Trigonal InAuPdGe from first principles

InAuPdGe was built from InAuPdSn (P3m1; itself made from PdAuSn2 by substitution) by replacing Sn by Ge.

How was it computed?
The geometry is from PBEsol (420 eV cutoff) under symmetry constraints. Values from the machine-learned potential SevenNet-0 follow a separate relaxation.

Computing times, on virtual CPUs of a shared Intel Xeon (Granite Rapids) server
Method | k-points | One run
PBEsol | 11×11×7 | 65 s on 1 CPU
SevenNet-0 | n/a | under 1 s on 1 CPU
One run is the wall time to compute the 4-atom cell from scratch, at fixed geometry with those k-points, plus any analysis of its bands, orbitals and charges, which differs between methods.

A machine-learned potential finds that this structure, once disturbed, distorts and gains at least 60 meV per atom. The plasma energy is the unscreened one, from the bands' slopes on the Fermi surface, which was sampled on a fine grid of its own, and not on the k-mesh. It is not the plasmon's energy, which is shifted by transitions between bands. Among metals that have been measured, Drude fits to optical data mostly come within 10% of such values for simple and noble metals. They are up to about 40% lower for transition metals and their compounds, and lower still for strongly correlated ones. The mean over directions is a root mean square. Spin-orbit coupling can matter with Au: in tests on metals with 5d elements, it lowered the plasma energy by 5% typically and 17% at most. The product ρλ of resistivity and mean free path follows from the Fermi surface alone, which was sampled on a fine grid of its own, and not on the k-mesh. It assumes one mean free path λ for all electrons, and gives neither ρ nor λ by itself. The smaller it is, the less resistivity a thin film's or wire's surfaces add. As a guide to real films it is rough: among metals that have been measured, fits to resistivity against thickness match it for some, and are larger for most, at times tenfold. The mean over directions is a harmonic one. Spin-orbit coupling can matter with Au: in tests on W and Pt, it raised ρλ by 10 to 25%.

What does the calculation predict?
Method | Formation energy (eV/atom) | Volume per atom (Å³) | Drude plasma energy (mean over directions), in eV | Resistivity times mean free path, ρλ (mean over directions), in 10⁻¹⁶ Ω m²
PBEsol | −0.258 | 19.14 | 6.70 | 10.5
SevenNet-0 | −0.269 | 20.30 | n/a | n/a

It has no band gap in PBEsol.

What is known of its stability?
At 0 K, PBEsol finds no imaginary vibration at the zone centre.

Where are the atoms?
The crystal is trigonal, P3m1 (No. 156), with a = 3.884 Å, c = 5.861 Å. Its sites are Pd 1a (0, 0, 0.981); In 1b (1/3, 2/3, 0.239); Ge 1c (2/3, 1/3, 0.769); Au 1a (0, 0, 0.511).